Relaxed structures: Ni4Ag5

In Ni4Ag5, a fraction x of the Ni atoms was replaced by Pt. Every composition used one cell of 9 atoms with 4 of these sites, and the atoms and the lattice relaxed.

Ni3PtAg5 (Imm2), spin-polarized, relaxed in PBEsol:
{"group": "Imm2", "cell": {"a": 3.836, "b": 8.241, "c": 8.212}, "sites": [["Ag", "2a", 0, 0, 0.0006], ["Ag", "4d", 0, 0.3257, 0.3342], ["Ag", "4d", 0, 0.3339, 0.6718], ["Ni", "2a", 0, 0, 0.3471], ["Ni", "4d", 0, 0.3545, 0.9967], ["Pt", "2a", 0, 0, 0.6469]]}

Ni2Pt2Ag5 (Immm), spin-polarized, relaxed in PBEsol:
{"group": "Immm", "cell": {"a": 3.821, "b": 8.373, "c": 8.402}, "sites": [["Ag", "2a", 0, 0, 0], ["Ag", "8l", 0, 0.334, 0.3292], ["Ni", "4i", 0, 0, 0.354], ["Pt", "4g", 0, 0.3438, 0]]}

NiPt3Ag5 (Imm2), relaxed in PBEsol:
{"group": "Imm2", "cell": {"a": 3.897, "b": 8.417, "c": 8.441}, "sites": [["Ag", "2a", 0, 0, 0.0011], ["Ag", "4d", 0, 0.3297, 0.3313], ["Ag", "4d", 0, 0.3362, 0.6691], ["Ni", "2a", 0, 0, 0.351], ["Pt", "2a", 0, 0, 0.6566], ["Pt", "4d", 0, 0.3417, 0.9952]]}

Pt4Ag5 (I4/mmm), relaxed in PBEsol:
{"group": "I4/mmm", "cell": {"a": 8.492, "c": 3.947}, "sites": [["Ag", "2a", 0, 0, 0], ["Ag", "8h", 0.1672, 0.1672, 0.5], ["Pt", "8i", 0, 0.3398, 0]]}
